Relaxed structures: SiSe2

The amount of B in SiSe2 was varied, by putting it in place of one Si atom in cells of 36, 24 and 12 atoms. In each cell the atoms and the lattice relaxed.

SiSe2 (Ibam), relaxed in PBE+D3(BJ) (GPAW):
{"group": "Ibam", "cell": {"a": 5.853, "b": 9.438, "c": 5.842}, "sites": [["Se", "8j", 0.2238, 0.1269, 0], ["Si", "4a", 0, 0, 0.25]]}

B substituting for Si in SiSe2 (Ibam), 8.33% B, spin-polarized, relaxed in PBE+D3(BJ) (GPAW):
36
Lattice="8.5537 4.7962 -2.8954 -8.5537 4.7962 -2.8954 0 9.6059 5.8119" pbc="T T T"
Si 0.001 9.604 -4.267
Se -7.258 5.997 -2.871
Se -1.555 6.022 -2.897
Se 4.13 6.033 -2.917
Se -4.366 8.423 -2.912
Se 1.202 8.468 -2.7
Se -1.203 10.736 -2.699
Si -2.847 4.799 -1.444
Si 2.847 4.825 -1.449
Si -5.681 9.597 -1.44
B -0.003 9.597 -1.44
Si 5.699 9.597 -1.44
Se -1.203 8.459 -0.181
Se 1.202 10.727 -0.18
Se -1.554 3.58 0.011
Se -4.166 6 0.002
Se 1.565 6.034 0.026
Se -6.989 8.365 -0.01
Se 4.387 8.399 0.014
Se -4.366 10.772 0.032
Se 6.999 10.819 0.005
Se -1.555 13.173 0.018
Se 4.13 13.162 0.037
Se 1.543 15.608 -0.004
Si 0.001 9.591 1.387
Si -5.706 9.574 1.465
Si 5.706 9.6 1.46
Si -2.847 14.4 1.466
Si 2.829 14.4 1.466
Se 1.296 8.401 2.887
Se -1.294 10.789 2.878
Se 4.402 10.812 2.909
Se -4.152 13.192 2.919
Se 1.543 13.192 2.936
Se 7.26 13.215 2.949
Si 0.003 9.604 4.362

B substituting for Si in SiSe2 (Ibam), 12.5% B, relaxed in PBE+D3(BJ) (GPAW):
24
Lattice="5.5889 0.0032 5.7808 5.5889 -0.0032 -5.7808 0 9.7113 5.7852" pbc="T T T"
Si 5.589 -0.002 -4.254
Se 4.381 1.133 -2.703
B 5.589 -0.001 -1.445
Se 6.797 1.134 -0.188
Se 1.311 1.179 0.028
Se 4.088 3.627 0.002
Se 7.104 6.097 0.004
Si 5.589 0 1.364
Si 2.795 4.855 1.447
Si 8.383 4.855 1.447
Se 4.277 1.179 2.861
Se 1.501 3.629 2.894
Se 7.104 3.613 2.891
Se 4.088 6.083 2.892
Se 9.662 6.097 2.89
Se 6.797 8.576 3.083
Si 5.588 0.002 4.336
Si 2.795 4.857 4.34
Si 8.384 4.856 4.335
Se 4.381 8.576 5.598
Se 4.073 3.616 5.786
Se 7.09 6.084 5.782
Se 9.866 8.533 5.815
Se 6.9 8.534 8.648

B substituting for Si in SiSe2 (Ibam), 25% B, relaxed in PBE+D3(BJ) (GPAW):
12
Lattice="0 0.0002 5.7292 -5.2113 0 0 0 -10.0322 0.0012" pbc="T T T"
Se -1.363 -6.308 0.002
Se -3.848 -3.725 0.002
Si -2.606 -5.016 1.433
Si 0 0 1.432
Se -3.848 -6.308 2.863
Se -1.363 -3.725 2.863
Se -1.195 -8.903 3.026
Se -4.016 -1.129 3.025
Si -2.606 -5.016 4.297
B 0 0 4.297
Se -4.016 -8.903 5.57
Se -1.195 -1.129 5.569
